Relaxed structures: Sn2Pb6Se5Te3

In Sn2Pb6Se5Te3, a fraction x of the Te atoms was replaced by S. Every composition used one cell of 16 atoms with 3 of these sites, and the atoms and the lattice relaxed.

Sn2Pb6Se5Te3 (Pm), relaxed in PBEsol:
{"group": "Pm", "cell": {"a": 8.77, "b": 4.375, "c": 12.426, "beta": 90.07}, "sites": [["Pb", "1a", 0.3615, 0, 0.618], ["Pb", "1a", 0.8636, 0, 0.1269], ["Pb", "1a", 0.8842, 0, 0.6244], ["Pb", "1b", 0.1109, 0.5, 0.8689], ["Pb", "1b", 0.6129, 0.5, 0.3697], ["Pb", "1b", 0.6338, 0.5, 0.8822], ["Se", "1a", 0.3788, 0, 0.3707], ["Se", "1a", 0.8776, 0, 0.8761], ["Se", "1a", 0.8899, 0, 0.3751], ["Se", "1b", 0.127, 0.5, 0.6205], ["Se", "1b", 0.6253, 0.5, 0.1264], ["Sn", "1a", 0.3841, 0, 0.1326], ["Sn", "1b", 0.1122, 0.5, 0.3792], ["Te", "1a", 0.3763, 0, 0.877], ["Te", "1b", 0.135, 0.5, 0.1276], ["Te", "1b", 0.6269, 0.5, 0.6249]]}
